Relaxed structures: GeSi2O6

Biaxial strain was applied to GeSi2O6 in the (001) plane. Positive strain is tensile. Indices refer to the conventional cell of the ordered crystal (C2). On the hexagonal axes of the simpler crystal in which Si and Ge aren't told apart, (001) is of the type {0001}. The atoms and the rest of the lattice relaxed, so that the only stress is the imposed one.

GeSi2O6 (C2), -2% biaxial strain in the (001) plane, relaxed in PBEsol (VASP):
{"group": "C2", "cell": {"a": 8.494, "b": 4.832, "c": 5.55, "beta": 90.47}, "sites": [["Ge", "2a", 0, 0.4607, 0], ["O", "4c", 0.0579, 0.6657, 0.758], ["O", "4c", 0.1497, 0.2486, 0.1096], ["O", "4c", 0.2096, 0.0845, 0.5622], ["Si", "4c", 0.2283, 0.7708, 0.6626]]}

GeSi2O6 (C2), -1% biaxial strain in the (001) plane, relaxed in PBEsol (VASP):
{"group": "C2", "cell": {"a": 8.581, "b": 4.881, "c": 5.53, "beta": 90.55}, "sites": [["Ge", "2a", 0, 0.4629, 0], ["O", "4c", 0.0606, 0.6671, 0.7601], ["O", "4c", 0.148, 0.2527, 0.1104], ["O", "4c", 0.2107, 0.0791, 0.5594], ["Si", "4c", 0.2292, 0.7696, 0.6628]]}

GeSi2O6 (C2), +1% biaxial strain in the (001) plane, relaxed in PBEsol (VASP):
{"group": "C2", "cell": {"a": 8.754, "b": 4.98, "c": 5.493, "beta": 90.74}, "sites": [["Ge", "2a", 0, 0.4682, 0], ["O", "4c", 0.0659, 0.6708, 0.765], ["O", "4c", 0.1446, 0.2612, 0.1126], ["O", "4c", 0.2124, 0.0671, 0.5521], ["Si", "4c", 0.2311, 0.7668, 0.6635]]}

GeSi2O6 (C2), +2% biaxial strain in the (001) plane, relaxed in PBEsol (VASP):
{"group": "C2", "cell": {"a": 8.841, "b": 5.029, "c": 5.475, "beta": 90.82}, "sites": [["Ge", "2a", 0, 0.4711, 0], ["O", "4c", 0.0686, 0.6731, 0.7679], ["O", "4c", 0.1427, 0.2654, 0.1142], ["O", "4c", 0.2132, 0.0607, 0.5479], ["Si", "4c", 0.2322, 0.7653, 0.6638]]}

GeSi2O6 (C2), +2% biaxial strain in the (001) plane, other dimensions held, relaxed in PBEsol (VASP):
{"group": "C2", "cell": {"a": 8.841, "b": 5.029, "c": 5.511, "beta": 90.65}, "sites": [["Ge", "2a", 0, 0.4717, 0], ["O", "4c", 0.0697, 0.6733, 0.7697], ["O", "4c", 0.1417, 0.2663, 0.1167], ["O", "4c", 0.2133, 0.0596, 0.5469], ["Si", "4c", 0.2329, 0.765, 0.6636]]}
